Relaxed structures: HfPtS4

Sheets with different numbers of (100) layers were taken from layered HfPtS4, stacked as in the bulk. Indices refer to the conventional cell of the ordered crystal (P2/m). On the hexagonal axes of the simpler crystal in which Hf and Pt aren't told apart, (100) is of the type {0001}. Each sheet stands free in vacuum, and its atoms and in-plane lattice relaxed.

A sheet of HfPtS4 (P2/m), 3 layers, relaxed in PBE+D3(BJ) (VASP):
18
Lattice="3.576 0 0 0 5.8619 0 0 0 27.2348" pbc="T T F"
S 0 3.847 6.476
S 1.788 1.092 6.66
Pt 1.788 3.1 7.973
Hf 0 5.73 8.047
S 0 2.183 9.268
S 1.788 4.962 9.614
S 1.788 1.229 12.124
S 0 3.979 12.223
Hf 0 0.226 13.617
Pt 1.788 3.157 13.617
S 0 2.335 15.012
S 1.788 5.086 15.11
S 1.788 1.353 17.621
S 0 4.131 17.967
Hf 0 0.584 19.187
Pt 1.788 3.215 19.262
S 1.788 5.222 20.575
S 0 2.467 20.759
